Mg2Cu3O5 (Imm2)

This crystal was derived from Mg2Zn3O5 (Imm2; itself made from ZnO by substitution) by replacing Zn by Cu.

Method
We optimised the atoms and lattice with plane-wave PBEsol in VASP, keeping the symmetry. For comparison we relaxed it with the machine-learned potential SevenNet-0.

Computing times, on virtual CPUs of a shared server
Method | k-points | One run
PBEsol (VASP) | 10×10×10 | 3.6 min on 8 CPUs
SevenNet-0 | n/a | under 1 s on 1 CPU
One run is the wall time to compute the 10-atom cell from scratch, at fixed geometry with those k-points, plus any analysis of its bands, orbitals and charges, which differs between methods.

The cell's proportions changed by 53% as it relaxed. The density of states is a broadened average over interpolated bands, and can be 20% or more from the value at the Fermi level itself. PBEsol often misses the gap of magnetic compounds like this one. The spins were started parallel, and another order may lie lower.

Structure
The crystal is orthorhombic (Imm2). Its primitive cell in fractional coordinates:
a, b, c = 3.604, 3.282, 9.219 Å; α, β, γ = 79.75°, 101.27°, 90°
O 0.5 0.2228 0
O 0.8992 0.8981 0.7984
O 0.3026 0.4039 0.6051
O 0.6974 0.009 0.3949
O 0.1008 0.6965 0.2016
Mg 0.4001 0.6198 0.8001
Mg 0.5999 0.4199 0.1999
Cu 0 0.0183 0
Cu 0.7956 0.1852 0.5912
Cu 0.2044 0.7764 0.4088

Properties
Property | Method and value
Formation energy (eV/atom) | PBEsol gives −1.326, SevenNet-0 gives −1.295
Spin moment per atom (μB) | PBEsol gives 0.26
Volume per atom (Å³) | PBEsol gives 10.52, SevenNet-0 gives 11.04
Bulk modulus (GPa) | SevenNet-0 gives 76
Density of states at E_F (states/eV per atom) | PBEsol gives 0.39

It has no band gap in PBEsol, and the states at the Fermi level are mainly Cu d and O p.

Stability
At 0 K, SevenNet-0 finds no imaginary vibration in a supercell of 80 atoms.